Relaxed structures: CoCuIn

Hydrostatic pressure was applied to CoCuIn. The atoms and the lattice relaxed at each pressure.

CoCuIn (I4mm), unstable to distortion according to a learned potential, relaxed in PBEsol (our DFT code):
{"group": "I4mm", "cell": {"a": 3.027, "c": 8.943}, "sites": [["Co", "2a", 0, 0, 0.0111], ["Cu", "2a", 0, 0, 0.6522], ["In", "2a", 0, 0, 0.3366]]}

CoCuIn (I4mm), unstable to distortion according to a learned potential, relaxed in optB88-vdW (VASP):
{"group": "I4mm", "cell": {"a": 3.081, "c": 9.041}, "sites": [["Co", "2a", 0, 0, 0.0112], ["Cu", "2a", 0, 0, 0.6515], ["In", "2a", 0, 0, 0.3373]]}

CoCuIn (I4mm), unstable to distortion according to a learned potential, relaxed in BEEF-vdW (VASP):
{"group": "I4mm", "cell": {"a": 3.105, "c": 9.119}, "sites": [["Co", "2a", 0, 0, 0.0108], ["Cu", "2a", 0, 0, 0.6516], ["In", "2a", 0, 0, 0.3375]]}

CoCuIn (I4mm), unstable to distortion according to a learned potential, relaxed in HISS (our DFT code):
{"group": "I4mm", "cell": {"a": 3.109, "c": 8.59}, "sites": [["Co", "2a", 0, 0, 0.0073], ["Cu", "2a", 0, 0, 0.6553], ["In", "2a", 0, 0, 0.3374]]}

CoCuIn (I4mm), unstable to distortion according to a learned potential, relaxed in HSE06 (our DFT code):
{"group": "I4mm", "cell": {"a": 3.094, "c": 8.746}, "sites": [["Co", "2a", 0, 0, 0.0082], ["Cu", "2a", 0, 0, 0.654], ["In", "2a", 0, 0, 0.3378]]}

CoCuIn (I4mm), unstable to distortion according to a learned potential, relaxed in WC (SIESTA):
{"group": "I4mm", "cell": {"a": 3.026, "c": 9.1}, "sites": [["Co", "2a", 0, 0, 0.0125], ["Cu", "2a", 0, 0, 0.6504], ["In", "2a", 0, 0, 0.3371]]}

CoCuIn (I4mm), at 4 GPa, relaxed in r2SCAN (our DFT code):
{"group": "I4mm", "cell": {"a": 3.012, "c": 8.915}, "sites": [["Co", "2a", 0, 0, 0.0111], ["Cu", "2a", 0, 0, 0.6525], ["In", "2a", 0, 0, 0.3364]]}

CoCuIn (I4mm), at 4 GPa, relaxed in PBEsol (our DFT code):
{"group": "I4mm", "cell": {"a": 3.003, "c": 8.862}, "sites": [["Co", "2a", 0, 0, 0.011], ["Cu", "2a", 0, 0, 0.6528], ["In", "2a", 0, 0, 0.3362]]}

CoCuIn (I4mm), at 4 GPa, relaxed in optB88-vdW (VASP):
{"group": "I4mm", "cell": {"a": 3.053, "c": 8.949}, "sites": [["Co", "2a", 0, 0, 0.011], ["Cu", "2a", 0, 0, 0.6521], ["In", "2a", 0, 0, 0.3368]]}

CoCuIn (I4mm), at 4 GPa, relaxed in BEEF-vdW (VASP):
{"group": "I4mm", "cell": {"a": 3.074, "c": 9.012}, "sites": [["Co", "2a", 0, 0, 0.0107], ["Cu", "2a", 0, 0, 0.6523], ["In", "2a", 0, 0, 0.337]]}

CoCuIn (I4mm), at 4 GPa, relaxed in HISS (our DFT code):
{"group": "I4mm", "cell": {"a": 3.078, "c": 8.528}, "sites": [["Co", "2a", 0, 0, 0.0074], ["Cu", "2a", 0, 0, 0.6556], ["In", "2a", 0, 0, 0.337]]}

CoCuIn (I4mm), at 4 GPa, relaxed in HSE06 (our DFT code):
{"group": "I4mm", "cell": {"a": 3.063, "c": 8.679}, "sites": [["Co", "2a", 0, 0, 0.0083], ["Cu", "2a", 0, 0, 0.6544], ["In", "2a", 0, 0, 0.3373]]}

CoCuIn (I4mm), at 4 GPa, relaxed in WC (SIESTA):
{"group": "I4mm", "cell": {"a": 3.004, "c": 9.018}, "sites": [["Co", "2a", 0, 0, 0.0123], ["Cu", "2a", 0, 0, 0.6509], ["In", "2a", 0, 0, 0.3368]]}

CoCuIn (I4mm), at 8 GPa, relaxed in r2SCAN (our DFT code):
{"group": "I4mm", "cell": {"a": 2.99, "c": 8.843}, "sites": [["Co", "2a", 0, 0, 0.011], ["Cu", "2a", 0, 0, 0.653], ["In", "2a", 0, 0, 0.3361]]}

CoCuIn (I4mm), at 8 GPa, relaxed in PBEsol (our DFT code):
{"group": "I4mm", "cell": {"a": 2.981, "c": 8.793}, "sites": [["Co", "2a", 0, 0, 0.0109], ["Cu", "2a", 0, 0, 0.6532], ["In", "2a", 0, 0, 0.3359]]}

CoCuIn (I4mm), at 8 GPa, relaxed in optB88-vdW (VASP):
{"group": "I4mm", "cell": {"a": 3.028, "c": 8.87}, "sites": [["Co", "2a", 0, 0, 0.0109], ["Cu", "2a", 0, 0, 0.6526], ["In", "2a", 0, 0, 0.3364]]}

CoCuIn (I4mm), at 8 GPa, relaxed in BEEF-vdW (VASP):
{"group": "I4mm", "cell": {"a": 3.048, "c": 8.923}, "sites": [["Co", "2a", 0, 0, 0.0106], ["Cu", "2a", 0, 0, 0.6528], ["In", "2a", 0, 0, 0.3365]]}

CoCuIn (I4mm), at 8 GPa, relaxed in HISS (our DFT code):
{"group": "I4mm", "cell": {"a": 3.05, "c": 8.478}, "sites": [["Co", "2a", 0, 0, 0.0075], ["Cu", "2a", 0, 0, 0.6558], ["In", "2a", 0, 0, 0.3367]]}

CoCuIn (I4mm), at 8 GPa, relaxed in HSE06 (our DFT code):
{"group": "I4mm", "cell": {"a": 3.03, "c": 8.659}, "sites": [["Co", "2a", 0, 0, 0.0084], ["Cu", "2a", 0, 0, 0.6545], ["In", "2a", 0, 0, 0.337]]}

CoCuIn (I4mm), at 8 GPa, relaxed in WC (SIESTA):
{"group": "I4mm", "cell": {"a": 2.985, "c": 8.925}, "sites": [["Co", "2a", 0, 0, 0.012], ["Cu", "2a", 0, 0, 0.6515], ["In", "2a", 0, 0, 0.3364]]}

CoCuIn (I4mm), at 12 GPa, relaxed in r2SCAN (our DFT code):
{"group": "I4mm", "cell": {"a": 2.97, "c": 8.778}, "sites": [["Co", "2a", 0, 0, 0.0109], ["Cu", "2a", 0, 0, 0.6533], ["In", "2a", 0, 0, 0.3358]]}

CoCuIn (I4mm), at 12 GPa, relaxed in PBEsol (our DFT code):
{"group": "I4mm", "cell": {"a": 2.961, "c": 8.732}, "sites": [["Co", "2a", 0, 0, 0.0108], ["Cu", "2a", 0, 0, 0.6535], ["In", "2a", 0, 0, 0.3357]]}

CoCuIn (I4mm), at 12 GPa, relaxed in optB88-vdW (VASP):
{"group": "I4mm", "cell": {"a": 3.006, "c": 8.799}, "sites": [["Co", "2a", 0, 0, 0.0108], ["Cu", "2a", 0, 0, 0.653], ["In", "2a", 0, 0, 0.3361]]}

CoCuIn (I4mm), at 12 GPa, relaxed in BEEF-vdW (VASP):
{"group": "I4mm", "cell": {"a": 3.024, "c": 8.849}, "sites": [["Co", "2a", 0, 0, 0.0106], ["Cu", "2a", 0, 0, 0.6532], ["In", "2a", 0, 0, 0.3362]]}

CoCuIn (I4mm), at 12 GPa, relaxed in HISS (our DFT code):
{"group": "I4mm", "cell": {"a": 3.026, "c": 8.431}, "sites": [["Co", "2a", 0, 0, 0.0076], ["Cu", "2a", 0, 0, 0.656], ["In", "2a", 0, 0, 0.3365]]}

CoCuIn (I4mm), at 12 GPa, relaxed in HSE06 (our DFT code):
{"group": "I4mm", "cell": {"a": 3.005, "c": 8.612}, "sites": [["Co", "2a", 0, 0, 0.0085], ["Cu", "2a", 0, 0, 0.6548], ["In", "2a", 0, 0, 0.3367]]}

CoCuIn (I4mm), at 12 GPa, relaxed in WC (SIESTA):
{"group": "I4mm", "cell": {"a": 2.958, "c": 8.909}, "sites": [["Co", "2a", 0, 0, 0.0122], ["Cu", "2a", 0, 0, 0.6515], ["In", "2a", 0, 0, 0.3363]]}
